Relaxed structures: CdZn3S2Se2

A uniaxial stress strained CdZn3S2Se2 along [1-100]. Positive strain is tensile. Indices refer to the conventional cell of the ordered crystal (P3m1). The atoms and the rest of the lattice relaxed, so that the only stress is the imposed one.

CdZn3S2Se2 (P3m1), -2.4% uniaxial strain along [1-100], relaxed in PBE (GPAW):
{"group": "Cm", "cell": {"a": 6.781, "b": 4.053, "c": 13.36, "beta": 90.05}, "sites": [["Cd", "2a", 0.0028, 0, 0.4849], ["S", "2a", 0.0014, 0, 0.2948], ["S", "2a", 0.1585, 0.5, 0.0631], ["Se", "2a", 0.3425, 0, 0.5747], ["Se", "2a", 0.4984, 0.5, 0.824], ["Zn", "2a", 0.1646, 0.5, 0.2399], ["Zn", "2a", 0.3363, 0, 0.7592], ["Zn", "2a", 0.4953, 0.5, 0.0094]]}

CdZn3S2Se2 (P3m1), -1.2% uniaxial strain along [1-100], relaxed in PBE (GPAW):
{"group": "Cm", "cell": {"a": 6.865, "b": 4.032, "c": 13.333, "beta": 90.02}, "sites": [["Cd", "2a", 0.0013, 0, 0.4852], ["S", "2a", 0.0007, 0, 0.2946], ["S", "2a", 0.1627, 0.5, 0.0629], ["Se", "2a", 0.3378, 0, 0.5744], ["Se", "2a", 0.4993, 0.5, 0.8237], ["Zn", "2a", 0.1657, 0.5, 0.2401], ["Zn", "2a", 0.3349, 0, 0.7594], ["Zn", "2a", 0.4977, 0.5, 0.0096]]}

CdZn3S2Se2 (P3m1), +1.2% uniaxial strain along [1-100], relaxed in PBE (GPAW):
{"group": "Cm", "cell": {"a": 7.032, "b": 3.995, "c": 13.272, "beta": 90.02}, "sites": [["Cd", "2a", 0.0011, 0, 0.486], ["S", "2a", 0.0006, 0, 0.2943], ["S", "2a", 0.3298, 0, 0.0624], ["Se", "2a", 0.1706, 0.5, 0.5738], ["Se", "2a", 0.4994, 0.5, 0.8232], ["Zn", "2a", 0.168, 0.5, 0.7599], ["Zn", "2a", 0.3326, 0, 0.2405], ["Zn", "2a", 0.4978, 0.5, 0.01]]}

CdZn3S2Se2 (P3m1), +2.4% uniaxial strain along [1-100], relaxed in PBE (GPAW):
{"group": "Cm", "cell": {"a": 7.115, "b": 3.977, "c": 13.239, "beta": 90.03}, "sites": [["Cd", "2a", 0.0022, 0, 0.4864], ["S", "2a", 0.0011, 0, 0.2941], ["S", "2a", 0.3265, 0, 0.0622], ["Se", "2a", 0.1743, 0.5, 0.5735], ["Se", "2a", 0.4988, 0.5, 0.8229], ["Zn", "2a", 0.1693, 0.5, 0.7601], ["Zn", "2a", 0.3321, 0, 0.2407], ["Zn", "2a", 0.4957, 0.5, 0.0102]]}

CdZn3S2Se2 (P3m1), +2.4% uniaxial strain along [1-100], other dimensions held, relaxed in PBE (GPAW):
{"group": "Cm", "cell": {"a": 7.115, "b": 4.012, "c": 13.31, "beta": 90.0}, "sites": [["Cd", "2a", 0.0016, 0, 0.5134], ["S", "2a", 0.0008, 0, 0.7056], ["S", "2a", 0.3284, 0, 0.9376], ["Se", "2a", 0.1722, 0.5, 0.4267], ["Se", "2a", 0.4992, 0.5, 0.1772], ["Zn", "2a", 0.1686, 0.5, 0.2401], ["Zn", "2a", 0.3326, 0, 0.7594], ["Zn", "2a", 0.4968, 0.5, 0.99]]}
